Relaxed structures: MgZn3O4

A uniaxial stress strained MgZn3O4 along [001]. Positive strain is tensile. Indices refer to the conventional cell of the ordered crystal (Cm). On the hexagonal axes of the simpler crystal in which Mg and Zn aren't told apart, [001] is of the type <10-10>. The atoms and the rest of the lattice relaxed, so that the only stress is the imposed one.

MgZn3O4 (Cm), -1% uniaxial strain along [001], relaxed in PBEsol (VASP):
{"group": "Cm", "cell": {"a": 11.804, "b": 3.27, "c": 5.553, "beta": 118.05}, "sites": [["Mg", "2a", 0.4985, 0, 0.1682], ["O", "2a", 0.1882, 0.5, 0.3575], ["O", "2a", 0.1909, 0, 0.8592], ["O", "2a", 0.4404, 0.5, 0.2707], ["O", "2a", 0.441, 0, 0.7733], ["Zn", "2a", 0.2506, 0.5, 0.0851], ["Zn", "2a", 0.2511, 0, 0.5807], ["Zn", "2a", 0.4998, 0.5, 0.6659]]}

MgZn3O4 (Cm), -0.5% uniaxial strain along [001], relaxed in PBEsol (VASP):
{"group": "Cm", "cell": {"a": 11.805, "b": 3.262, "c": 5.581, "beta": 118.2}, "sites": [["Mg", "2a", 0.4983, 0, 0.1677], ["O", "2a", 0.1883, 0.5, 0.3568], ["O", "2a", 0.1912, 0, 0.8586], ["O", "2a", 0.4406, 0.5, 0.2717], ["O", "2a", 0.4412, 0, 0.7743], ["Zn", "2a", 0.2504, 0.5, 0.0853], ["Zn", "2a", 0.251, 0, 0.5809], ["Zn", "2a", 0.4997, 0.5, 0.6653]]}

MgZn3O4 (Cm), +0.5% uniaxial strain along [001], relaxed in PBEsol (VASP):
{"group": "Cm", "cell": {"a": 11.805, "b": 3.248, "c": 5.637, "beta": 118.52}, "sites": [["Mg", "2a", 0.4979, 0, 0.1666], ["O", "2a", 0.1885, 0.5, 0.3554], ["O", "2a", 0.1917, 0, 0.8575], ["O", "2a", 0.4409, 0.5, 0.2737], ["O", "2a", 0.4416, 0, 0.7761], ["Zn", "2a", 0.2499, 0.5, 0.0858], ["Zn", "2a", 0.2507, 0, 0.5814], ["Zn", "2a", 0.4994, 0.5, 0.6641]]}

MgZn3O4 (Cm), +1% uniaxial strain along [001], relaxed in PBEsol (VASP):
{"group": "Cm", "cell": {"a": 11.804, "b": 3.242, "c": 5.665, "beta": 118.68}, "sites": [["Mg", "2a", 0.4976, 0, 0.166], ["O", "2a", 0.1886, 0.5, 0.3548], ["O", "2a", 0.192, 0, 0.857], ["O", "2a", 0.441, 0.5, 0.2746], ["O", "2a", 0.4418, 0, 0.777], ["Zn", "2a", 0.2497, 0.5, 0.086], ["Zn", "2a", 0.2505, 0, 0.5816], ["Zn", "2a", 0.4993, 0.5, 0.6635]]}

MgZn3O4 (Cm), +1% uniaxial strain along [001], other dimensions held, relaxed in PBEsol (VASP):
{"group": "Cm", "cell": {"a": 11.832, "b": 3.255, "c": 5.665, "beta": 118.6}, "sites": [["Mg", "2a", 0.4978, 0, 0.1663], ["O", "2a", 0.1887, 0.5, 0.3554], ["O", "2a", 0.1918, 0, 0.8574], ["O", "2a", 0.4409, 0.5, 0.274], ["O", "2a", 0.4417, 0, 0.7764], ["Zn", "2a", 0.2498, 0.5, 0.0859], ["Zn", "2a", 0.2506, 0, 0.5815], ["Zn", "2a", 0.4993, 0.5, 0.6637]]}
